Relaxed structures: GeSi3C4

Biaxial strain was applied to GeSi3C4 in the (0001) plane. Positive strain is tensile. The atoms and the rest of the lattice relaxed, so that the only stress is the imposed one.

GeSi3C4 (P3m1), -0.5% biaxial strain in the (0001) plane, relaxed in PBEsol (Quantum ESPRESSO):
{"group": "P3m1", "cell": {"a": 3.099, "c": 10.209}, "sites": [["C", "1a", 0, 0, 0.2564], ["C", "1b", "1/3", "2/3", 0.5014], ["C", "1b", "1/3", "2/3", 0.9923], ["C", "1c", "2/3", "1/3", 0.7484], ["Ge", "1a", 0, 0, 0.0617], ["Si", "1b", "1/3", "2/3", 0.3162], ["Si", "1b", "1/3", "2/3", 0.8088], ["Si", "1c", "2/3", "1/3", 0.5628]]}

GeSi3C4 (P3m1), -1% biaxial strain in the (0001) plane, relaxed in PBEsol (Quantum ESPRESSO):
{"group": "P3m1", "cell": {"a": 3.083, "c": 10.22}, "sites": [["C", "1a", 0, 0, 0.2563], ["C", "1b", "1/3", "2/3", 0.5012], ["C", "1b", "1/3", "2/3", 0.9921], ["C", "1c", "2/3", "1/3", 0.7482], ["Ge", "1a", 0, 0, 0.0619], ["Si", "1b", "1/3", "2/3", 0.3164], ["Si", "1b", "1/3", "2/3", 0.809], ["Si", "1c", "2/3", "1/3", 0.5629]]}

GeSi3C4 (P3m1), -1.5% biaxial strain in the (0001) plane, relaxed in PBEsol (Quantum ESPRESSO):
{"group": "P3m1", "cell": {"a": 3.068, "c": 10.232}, "sites": [["C", "1a", 0, 0, 0.2561], ["C", "1b", "1/3", "2/3", 0.501], ["C", "1b", "1/3", "2/3", 0.9919], ["C", "1c", "2/3", "1/3", 0.748], ["Ge", "1a", 0, 0, 0.0622], ["Si", "1b", "1/3", "2/3", 0.3166], ["Si", "1b", "1/3", "2/3", 0.8091], ["Si", "1c", "2/3", "1/3", 0.5631]]}

GeSi3C4 (P3m1), -1.5% biaxial strain in the (0001) plane, other dimensions held, relaxed in PBEsol (Quantum ESPRESSO):
{"group": "P3m1", "cell": {"a": 3.068, "c": 10.197}, "sites": [["C", "1a", 0, 0, 0.2562], ["C", "1b", "1/3", "2/3", 0.5011], ["C", "1b", "1/3", "2/3", 0.992], ["C", "1c", "2/3", "1/3", 0.7481], ["Ge", "1a", 0, 0, 0.0621], ["Si", "1b", "1/3", "2/3", 0.3165], ["Si", "1b", "1/3", "2/3", 0.809], ["Si", "1c", "2/3", "1/3", 0.563]]}
